Relaxed structures: Hg3Se2Te

In Hg3Se2Te, a fraction x of the Hg atoms was replaced by Zn. Every composition used one cell of 12 atoms with 6 of these sites, and the atoms and the lattice relaxed.

ZnHg2Se2Te (P1), relaxed in PBEsol (VASP):
12
Lattice="7.446 -0.0063 -0.0156 -3.7285 6.4728 0.0094 -0.0148 0.0017 7.0759" pbc="T T T"
Hg -1.145 2.148 0.066
Hg 2.458 4.387 0.056
Zn -1.361 6.419 0.101
Se -1.2 6.338 2.54
Se -1.157 2.246 2.728
Se 2.356 4.339 2.719
Zn -0.019 4.33 3.379
Hg 3.696 2.124 3.464
Hg -3.672 6.472 3.591
Te -0.101 4.456 6.025
Se 0.114 0.002 6.258
Te 3.638 2.032 6.26

Zn3Hg3Se4Te2 (Cm), relaxed in PBEsol (VASP):
{"group": "Cm", "cell": {"a": 7.332, "b": 12.752, "c": 7.008, "beta": 90.24}, "sites": [["Hg", "2a", 0.0092, 0, 0.5084], ["Hg", "4b", 0.3359, 0.3344, 0.0126], ["Se", "2a", 0.0165, 0, 0.8893], ["Se", "2a", 0.3511, 0, 0.3632], ["Se", "4b", 0.3268, 0.3259, 0.3908], ["Te", "4b", 0.4892, 0.1562, 0.8561], ["Zn", "2a", 0.3222, 0, 0.0156], ["Zn", "4b", 0.4986, 0.1649, 0.4799]]}
